Relaxed structures: In2Au2Sn3

In In2Au2Sn3, every Au atom was replaced by Cu or Ag. Each began in the structure of In2Au2Sn3, and the atoms and the lattice relaxed within its symmetry.

In2Au2Sn3 (I4/mmm), relaxed in r2SCAN:
{"group": "I4/mmm", "cell": {"a": 3.322, "c": 30.04}, "sites": [["Au", "4e", 0, 0, 0.0659], ["In", "4e", 0, 0, 0.3736], ["Sn", "2b", 0, 0, 0.5], ["Sn", "4e", 0, 0, 0.2096]]}

In2Cu2Sn3 (I4/mmm), unstable to distortion according to a learned potential, relaxed in PBEsol:
{"group": "I4/mmm", "cell": {"a": 3.179, "c": 29.357}, "sites": [["Cu", "4e", 0, 0, 0.0598], ["In", "4e", 0, 0, 0.382], ["Sn", "2b", 0, 0, 0.5], ["Sn", "4e", 0, 0, 0.2067]]}

In2Ag2Sn3 (I4/mmm), unstable to distortion according to a learned potential, relaxed in PBEsol:
{"group": "I4/mmm", "cell": {"a": 3.257, "c": 30.271}, "sites": [["Ag", "4e", 0, 0, 0.0659], ["In", "4e", 0, 0, 0.3712], ["Sn", "2b", 0, 0, 0.5], ["Sn", "4e", 0, 0, 0.2097]]}

In2Cu2Sn3 (I4/mmm), held on the lattice of In2Au2Sn3, relaxed in r2SCAN:
{"group": "I4/mmm", "cell": {"a": 3.321, "c": 30.046}, "sites": [["Cu", "4e", 0, 0, 0.0567], ["In", "4e", 0, 0, 0.3862], ["Sn", "2b", 0, 0, 0.5], ["Sn", "4e", 0, 0, 0.2082]]}

In2Cu2Sn3 (I4/mmm), held on the lattice of In2Au2Sn3, relaxed in PBEsol:
{"group": "I4/mmm", "cell": {"a": 3.298, "c": 29.562}, "sites": [["Cu", "4e", 0, 0, 0.0577], ["In", "4e", 0, 0, 0.3841], ["Sn", "2b", 0, 0, 0.5], ["Sn", "4e", 0, 0, 0.2073]]}
